Relaxed structures: SrSnSe2

Films of SrSnSe2 with (11-20) faces were cut to different thicknesses. Each has the bulk's composition, and bare surfaces. Indices refer to the conventional cell of the ordered crystal (R-3m). On the cubic axes of the simpler crystal in which Sn and Sr aren't told apart, (11-20) is of the type {110}. The in-plane lattice was held at the bulk's, and all atoms relaxed.

The (11-20) surface of SrSnSe2 (R-3m), 4.4 Å film, relaxed in PBE (VASP):
8
Lattice="7.6257 -0.0001 0 -2.5271 7.1714 0 0 0 15.195" pbc="T T F"
Se 1.344 1.965 6.645
Se 3.755 5.206 6.645
Sn 3.813 0 6.727
Sr -1.264 3.586 6.725
Sr 0 0 8.469
Sn 2.549 3.586 8.468
Se 5.019 1.62 8.55
Se 0.08 5.551 8.55

The (11-20) surface of SrSnSe2 (R-3m), 6.6 Å film, relaxed in PBE (VASP):
12
Lattice="7.6257 -0.0001 0 -2.5271 7.1714 0 0 0 17.39" pbc="T T F"
Se 1.325 1.822 6.574
Sr -1.264 3.586 6.562
Se 3.774 5.349 6.574
Sn 3.813 0 6.683
Sr 0 0 8.695
Se 5.005 1.726 8.695
Sn 2.549 3.586 8.695
Se 0.093 5.445 8.695
Sn 3.813 0 10.707
Se 1.325 1.822 10.816
Sr -1.264 3.586 10.828
Se 3.774 5.349 10.816

The (11-20) surface of SrSnSe2 (R-3m), 8.8 Å film, relaxed in PBE (VASP):
16
Lattice="7.6257 -0.0001 0 -2.5271 7.1714 0 0 0 19.5849" pbc="T T F"
Se 1.313 1.86 6.521
Sr -1.264 3.586 6.477
Se 3.786 5.311 6.521
Sn 3.813 0 6.752
Sn 2.549 3.586 8.316
Se 5.076 1.768 8.496
Se 0.023 5.403 8.496
Sr 0 0 8.578
Sr -1.264 3.586 11.007
Se 1.286 1.817 11.089
Se 3.813 5.354 11.089
Sn 3.813 0 11.269
Sn 2.549 3.586 12.833
Sr 0 0 13.108
Se 5.049 1.725 13.064
Se 0.05 5.446 13.064
